Relaxed structures: Ba2MgHgAs4

In Ba2MgHgAs4, every Ba atom was replaced by Ca or Sr. Each began in the structure of Ba2MgHgAs4, and the atoms and the lattice relaxed within its symmetry.

Ca2MgHgAs4 (I-4m2), unstable to distortion according to a learned potential, relaxed in PBEsol (VASP):
{"group": "I-4m2", "cell": {"a": 4.055, "c": 21.261}, "sites": [["As", "4e", 0, 0, 0.3369], ["As", "4f", 0, 0.5, 0.5008], ["Ca", "4e", 0, 0, 0.1074], ["Hg", "2d", 0, 0.5, 0.75], ["Mg", "2c", 0, 0.5, 0.25]]}

Sr2MgHgAs4 (I-4m2), unstable to distortion according to a learned potential, relaxed in PBEsol (VASP):
{"group": "I-4m2", "cell": {"a": 4.135, "c": 22.365}, "sites": [["As", "4e", 0, 0, 0.3298], ["As", "4f", 0, 0.5, 0.5005], ["Hg", "2d", 0, 0.5, 0.75], ["Mg", "2c", 0, 0.5, 0.25], ["Sr", "4e", 0, 0, 0.1083]]}

Ca2MgHgAs4 (I-4m2), held on the lattice of Ba2MgHgAs4, relaxed in r2SCAN (VASP):
{"group": "I-4m2", "cell": {"a": 4.251, "c": 23.916}, "sites": [["As", "4e", 0, 0, 0.3258], ["As", "4f", 0, 0.5, 0.5004], ["Ca", "4e", 0, 0, 0.1], ["Hg", "2d", 0, 0.5, 0.75], ["Mg", "2c", 0, 0.5, 0.25]]}

Ca2MgHgAs4 (I-4m2), held on the lattice of Ba2MgHgAs4, relaxed in PBEsol (VASP):
{"group": "I-4m2", "cell": {"a": 4.203, "c": 23.486}, "sites": [["As", "4e", 0, 0, 0.3282], ["As", "4f", 0, 0.5, 0.5005], ["Ca", "4e", 0, 0, 0.102], ["Hg", "2d", 0, 0.5, 0.75], ["Mg", "2c", 0, 0.5, 0.25]]}
